Relaxed structures: Hf2TiSnS8

Biaxial strain was applied to Hf2TiSnS8 in the (100) plane. Positive strain is tensile. Indices refer to the conventional cell of the ordered crystal (Cm). The atoms and the rest of the lattice relaxed, so that the only stress is the imposed one.

Hf2TiSnS8 (Cm), -3% biaxial strain in the (100) plane, relaxed in PBE+D3(BJ) (VASP):
{"group": "Cm", "cell": {"a": 13.138, "b": 3.455, "c": 12.051, "beta": 117.81}, "sites": [["Hf", "2a", 0.0019, 0, 0.4966], ["Hf", "2a", 0.0073, 0.5, 0.7512], ["S", "2a", 0.1201, 0, 0.3852], ["S", "2a", 0.125, 0.5, 0.1583], ["S", "2a", 0.1329, 0.5, 0.6451], ["S", "2a", 0.1357, 0, 0.9009], ["S", "2a", 0.3697, 0, 0.3482], ["S", "2a", 0.3709, 0.5, 0.1105], ["S", "2a", 0.3713, 0, 0.8491], ["S", "2a", 0.3747, 0.5, 0.6015], ["Sn", "2a", 0.0006, 0, 0.0035], ["Ti", "2a", 0.4898, 0, 0.25]]}

Hf2TiSnS8 (Cm), -1.5% biaxial strain in the (100) plane, relaxed in PBE+D3(BJ) (VASP):
{"group": "Cm", "cell": {"a": 13.114, "b": 3.508, "c": 12.237, "beta": 118.37}, "sites": [["Hf", "2a", 0.0022, 0, 0.4966], ["Hf", "2a", 0.0077, 0.5, 0.7506], ["S", "2a", 0.1191, 0, 0.385], ["S", "2a", 0.1237, 0.5, 0.1579], ["S", "2a", 0.1322, 0.5, 0.6445], ["S", "2a", 0.1345, 0, 0.9], ["S", "2a", 0.3704, 0, 0.349], ["S", "2a", 0.3718, 0.5, 0.1112], ["S", "2a", 0.3728, 0, 0.8497], ["S", "2a", 0.376, 0.5, 0.6017], ["Sn", "2a", 0.0008, 0, 0.0036], ["Ti", "2a", 0.4889, 0, 0.2501]]}

Hf2TiSnS8 (Cm), +1.5% biaxial strain in the (100) plane, relaxed in PBE+D3(BJ) (VASP):
{"group": "Cm", "cell": {"a": 13.057, "b": 3.615, "c": 12.61, "beta": 119.59}, "sites": [["Hf", "2a", 0.4919, 0, 0.2506], ["Hf", "2a", 0.4973, 0.5, 0.5034], ["S", "2a", 0.1219, 0, 0.3981], ["S", "2a", 0.1245, 0.5, 0.1494], ["S", "2a", 0.1261, 0, 0.8869], ["S", "2a", 0.1282, 0.5, 0.6499], ["S", "2a", 0.3678, 0.5, 0.102], ["S", "2a", 0.3694, 0, 0.3565], ["S", "2a", 0.3786, 0, 0.8427], ["S", "2a", 0.3827, 0.5, 0.6145], ["Sn", "2a", 0.4986, 0.5, 0.9964], ["Ti", "2a", 0.0129, 0.5, 0.7495]]}

Hf2TiSnS8 (Cm), +3% biaxial strain in the (100) plane, relaxed in PBE+D3(BJ) (VASP):
{"group": "Cm", "cell": {"a": 13.022, "b": 3.668, "c": 12.796, "beta": 120.25}, "sites": [["Hf", "2a", 0.4919, 0, 0.2513], ["Hf", "2a", 0.4971, 0.5, 0.5034], ["S", "2a", 0.121, 0, 0.3982], ["S", "2a", 0.1234, 0.5, 0.1491], ["S", "2a", 0.1248, 0, 0.8857], ["S", "2a", 0.1275, 0.5, 0.6495], ["S", "2a", 0.369, 0.5, 0.1032], ["S", "2a", 0.3703, 0, 0.3569], ["S", "2a", 0.3797, 0, 0.8432], ["S", "2a", 0.3834, 0.5, 0.6139], ["Sn", "2a", 0.4983, 0.5, 0.9965], ["Ti", "2a", 0.0136, 0.5, 0.7492]]}

Hf2TiSnS8 (Cm), +3% biaxial strain in the (100) plane, other dimensions held, relaxed in PBE+D3(BJ) (VASP):
{"group": "Cm", "cell": {"a": 13.18, "b": 3.668, "c": 12.796, "beta": 119.69}, "sites": [["Hf", "2a", 0.4914, 0, 0.2509], ["Hf", "2a", 0.497, 0.5, 0.5033], ["S", "2a", 0.1186, 0, 0.3964], ["S", "2a", 0.1215, 0.5, 0.148], ["S", "2a", 0.1235, 0, 0.8851], ["S", "2a", 0.1255, 0.5, 0.6479], ["S", "2a", 0.3705, 0.5, 0.104], ["S", "2a", 0.372, 0, 0.3582], ["S", "2a", 0.3817, 0, 0.8444], ["S", "2a", 0.3858, 0.5, 0.6158], ["Sn", "2a", 0.4984, 0.5, 0.9965], ["Ti", "2a", 0.0142, 0.5, 0.7496]]}
